Computed properties of Cs2MgPbCl6 (Fm-3m)

The starting structure is a calculated one from the Alexandria database (agm004472388).

Method
The geometry is from HSE06 (VASP, 450 eV cutoff) under symmetry constraints. Single-point runs followed with rSCAN (GPAW). Values from r2SCAN (VASP) and the machine-learned potential PET-MAD-S 1.6 follow a separate relaxation.

Computing times, on virtual CPUs of a shared Intel Xeon server
Method | k-points | One run
HSE06 (VASP) | 3×3×3 | not given
r2SCAN (VASP) | 4×4×4 | not given
rSCAN (GPAW) | 4×4×4 | 7.1 min on 2 CPUs
r2SCAN50 (VASP) | 2×2×2 | not given
PET-MAD-S 1.6 | n/a | under 1 s on 1 CPU
One run is the wall time to compute the 10-atom cell from scratch, at fixed geometry with those k-points, plus any analysis of its bands, orbitals and charges, which differs between methods. Semilocal runs correct the energies, forces and stresses of HSE06 (VASP) and r2SCAN50 (VASP) for a coarse k-mesh, and a single run's time leaves them out.

Spin-orbit coupling is left out of the properties listed below, though the crystal holds Pb.

Structure
{"space_group": "Fm-3m (No. 225)", "abc_angstrom": [10.76, 10.76, 10.76], "angles": [90, 90, 90], "sites": [["Mg", "4b", 0, 0, 0.5], ["Cl", "24e", 0, 0, 0.266], ["Cs", "8c", 0.25, 0.25, 0.25], ["Pb", "4a", 0, 0, 0]]}

Mg has 6 Cl at 2.52 Å; Pb has 6 Cl at 2.86 Å.

Stability
At 0 K, PBEsol in the program VASP finds a vibration that is very soft or unstable.

Properties
Band gap (eV): HSE06 gives 4.78, r2SCAN gives 4.34, rSCAN gives 4.27
Formation energy (eV/atom): HSE06 gives −1.831, r2SCAN gives −2.008, PET-MAD-S 1.6 gives −2.037
Volume per atom (Å³): HSE06 gives 31.15, r2SCAN gives 30.65, PET-MAD-S 1.6 gives 30.77
Bulk modulus (GPa): PET-MAD-S 1.6 gives 30
Harmonic-mean electron mass (m_e): r2SCAN gives 0.492
Harmonic-mean hole mass (m_e): r2SCAN gives 1.53
Shear modulus (GPa): PET-MAD-S 1.6 gives 15

In HSE06 the gap is indirect. r2SCAN50 typically makes a semiconductor's gap 2.2 eV too wide. The hybrid r2SCAN50 in the program VASP disagrees on the band gap, giving 7.37 eV.